Sn3STe2 (P-3m1)

The starting structure is that of SnTe (Fm-3m), with 1/3 of the Te replaced by S in one ordered arrangement.

Structure relaxed by PBEsol in our DFT code. Relaxed separately: the machine-learned potential MACE-MPA-0.

Computing times, on virtual CPUs of a shared Intel Xeon (Granite Rapids) server
Method | k-points | One run
PBEsol (our DFT code) | 7×7×3 | 36 s on 1 CPU
r2SCAN (our DFT code) | 7×7×3 | 25 s on 1 CPU
HSE03 (VASP) | 4×4×2 | not given
MACE-MPA-0 | n/a | under 1 s on 1 CPU
One run is the wall time to compute the 6-atom cell from scratch, at fixed geometry with those k-points, plus any analysis of its bands, orbitals and charges, which differs between methods.

The formation energy's elemental references include the S8 molecule.

Method | Formation energy (eV/atom) | Volume per atom (Å³) | Bulk modulus (GPa) | Highest TO phonon at Γ (cm⁻¹)
PBEsol | −0.337 | 28.37 | 51 | 179
MACE-MPA-0 | −0.331 | 30.01 | 42 | 182

The polar vibrations of monochalcogenides of Ge, Sn or Pb are sensitive to the pseudopotential, the basis and, with a narrow gap or none, the k-mesh. Under one functional, two programs can differ on them by tens of cm⁻¹, and even on whether the cell is stable, so a difference between methods needn't come from the functional. At 0 K, PBEsol finds a vibration that is very soft or unstable.

The crystal is trigonal (P-3m1). Its primitive cell in extended XYZ format, in Å:
6
Lattice="2.1637 -3.7476 0 2.1637 3.7476 0 0 0 10.4954" pbc="T T T"
S 0 0 0
Sn 2.164 1.249 9.007
Sn 2.164 -1.249 1.488
Sn 0 0 5.248
Te 2.164 1.249 3.364
Te 2.164 -1.249 7.131